Relaxed structures: AlP

In AlP, a fraction x of the P atoms was replaced by As. Every composition used one cell of 8 atoms with 4 of these sites, and the atoms and the lattice relaxed.

AlP (F-43m), relaxed in vdW-DF-C09 (SIESTA):
{"group": "F-43m", "cell": {"a": 5.513}, "sites": [["Al", "4a", 0, 0, 0], ["P", "4d", 0.25, 0.25, 0.75]]}

Al2AsP (P-4m2), relaxed in vdW-DF-C09 (SIESTA):
{"group": "P-4m2", "cell": {"a": 3.972, "c": 5.618}, "sites": [["Al", "2g", 0, 0.5, 0.2415], ["As", "1d", 0, 0, 0.5], ["P", "1b", 0.5, 0.5, 0]]}

AlAs (F-43m), relaxed in vdW-DF-C09 (SIESTA):
{"group": "F-43m", "cell": {"a": 5.724}, "sites": [["Al", "4a", 0, 0, 0], ["As", "4d", 0.25, 0.25, 0.75]]}
